Relaxed structures: Sc2InGaO6

Hydrostatic pressure was applied to Sc2InGaO6. The atoms and the lattice relaxed at each pressure.

Sc2InGaO6 (P-6m2), unstable to distortion according to a learned potential, relaxed in PBEsol (Quantum ESPRESSO):
{"group": "P-6m2", "cell": {"a": 3.402, "c": 11.865}, "sites": [["Ga", "1f", "2/3", "1/3", 0.5], ["In", "1c", "1/3", "2/3", 0], ["O", "1a", 0, 0, 0], ["O", "1b", 0, 0, 0.5], ["O", "2h", "1/3", "2/3", 0.1827], ["O", "2i", "2/3", "1/3", 0.339], ["Sc", "2g", 0, 0, 0.2628]]}

Sc2InGaO6 (P-6m2), at 1.5 GPa, relaxed in PBEsol (Quantum ESPRESSO):
{"group": "P-6m2", "cell": {"a": 3.394, "c": 11.822}, "sites": [["Ga", "1f", "2/3", "1/3", 0.5], ["In", "1c", "1/3", "2/3", 0], ["O", "1a", 0, 0, 0], ["O", "1b", 0, 0, 0.5], ["O", "2h", "1/3", "2/3", 0.1827], ["O", "2i", "2/3", "1/3", 0.3389], ["Sc", "2g", 0, 0, 0.2627]]}

Sc2InGaO6 (P-6m2), at 3 GPa, relaxed in PBEsol (Quantum ESPRESSO):
{"group": "P-6m2", "cell": {"a": 3.387, "c": 11.78}, "sites": [["Ga", "1f", "2/3", "1/3", 0.5], ["In", "1c", "1/3", "2/3", 0], ["O", "1a", 0, 0, 0], ["O", "1b", 0, 0, 0.5], ["O", "2h", "1/3", "2/3", 0.1827], ["O", "2i", "2/3", "1/3", 0.3387], ["Sc", "2g", 0, 0, 0.2626]]}

Sc2InGaO6 (P-6m2), at 6 GPa, relaxed in PBEsol (Quantum ESPRESSO):
{"group": "P-6m2", "cell": {"a": 3.372, "c": 11.701}, "sites": [["Ga", "1f", "2/3", "1/3", 0.5], ["In", "1c", "1/3", "2/3", 0], ["O", "1a", 0, 0, 0], ["O", "1b", 0, 0, 0.5], ["O", "2h", "1/3", "2/3", 0.1826], ["O", "2i", "2/3", "1/3", 0.3385], ["Sc", "2g", 0, 0, 0.2625]]}
